Relaxed structures: KLaTi2O6

Biaxial strain was applied to KLaTi2O6 in the (001) plane. Positive strain is tensile. Indices refer to the conventional cell of the ordered crystal (Amm2). On the cubic axes of the simpler crystal in which K and La aren't told apart, (001) is of the type {110}. The atoms and the rest of the lattice relaxed, so that the only stress is the imposed one.

KLaTi2O6 (P4/mmm), -2% biaxial strain in the (001) plane, relaxed in LDA (VASP):
{"group": "Amm2", "cell": {"a": 7.592, "b": 5.338, "c": 5.527}, "sites": [["K", "2b", 0.5, 0, 0.0039], ["La", "2a", 0, 0, 0.0037], ["O", "2a", 0, 0, 0.5044], ["O", "2b", 0.5, 0, 0.5042], ["O", "8f", 0.2295, 0.25, 0.2541], ["Ti", "4c", 0.2559, 0, 0.5038]]}

KLaTi2O6 (P4/mmm), -1% biaxial strain in the (001) plane, relaxed in LDA (VASP):
{"group": "Cmmm", "cell": {"a": 5.393, "b": 5.487, "c": 7.67}, "sites": [["K", "2c", 0, 0.5, 0.5], ["La", "2b", 0, 0.5, 0], ["O", "2a", 0, 0, 0], ["O", "2d", 0, 0, 0.5], ["O", "8m", 0.25, 0.25, 0.2292], ["Ti", "4k", 0, 0, 0.2562]]}

KLaTi2O6 (P4/mmm), +1% biaxial strain in the (001) plane, relaxed in LDA (VASP):
{"group": "Amm2", "cell": {"a": 7.825, "b": 5.502, "c": 5.409}, "sites": [["K", "2b", 0.5, 0, 0.004], ["La", "2a", 0, 0, 0.004], ["O", "2a", 0, 0, 0.504], ["O", "2b", 0.5, 0, 0.504], ["O", "8f", 0.2288, 0.25, 0.754], ["Ti", "4c", 0.2569, 0, 0.5041]]}

KLaTi2O6 (P4/mmm), +2% biaxial strain in the (001) plane, relaxed in LDA (VASP):
{"group": "Cmmm", "cell": {"a": 5.372, "b": 5.556, "c": 7.902}, "sites": [["K", "2d", 0, 0, 0.5], ["La", "2a", 0, 0, 0], ["O", "2b", 0, 0.5, 0], ["O", "2c", 0, 0.5, 0.5], ["O", "8m", 0.25, 0.25, 0.2287], ["Ti", "4l", 0, 0.5, 0.2573]]}

KLaTi2O6 (P4/mmm), +2% biaxial strain in the (001) plane, other dimensions held, relaxed in LDA (VASP):
{"group": "Amm2", "cell": {"a": 7.902, "b": 5.556, "c": 5.447}, "sites": [["K", "2b", 0.5, 0, 0.0035], ["La", "2a", 0, 0, 0.0029], ["O", "2a", 0, 0, 0.5052], ["O", "2b", 0.5, 0, 0.5041], ["O", "8f", 0.2282, 0.25, 0.2547], ["Ti", "4c", 0.2565, 0, 0.5029]]}
